Relaxed structures: Pt2Al3

In Pt2Al3, every Al atom was replaced by Cu or Ga. Each began in the structure of Pt2Al3, and the atoms and the lattice relaxed within its symmetry.

Pt2Cu3 (P-3m1), relaxed in AM05 (SIESTA):
{"group": "P-3m1", "cell": {"a": 4.11, "c": 5.026}, "sites": [["Cu", "1a", 0, 0, 0], ["Cu", "2d", "1/3", "2/3", 0.6374], ["Pt", "2d", "1/3", "2/3", 0.1501]]}

Pt2Cu3 (P-3m1), held on the lattice of Pt2Al3, relaxed in r2SCAN (VASP):
{"group": "P-3m1", "cell": {"a": 4.21, "c": 5.185}, "sites": [["Cu", "1a", 0, 0, 0], ["Cu", "2d", "1/3", "2/3", 0.6384], ["Pt", "2d", "1/3", "2/3", 0.149]]}

Pt2Cu3 (P-3m1), held on the lattice of Pt2Al3, relaxed in AM05 (SIESTA):
{"group": "P-3m1", "cell": {"a": 4.213, "c": 5.186}, "sites": [["Cu", "1a", 0, 0, 0], ["Cu", "2d", "1/3", "2/3", 0.6369], ["Pt", "2d", "1/3", "2/3", 0.1455]]}
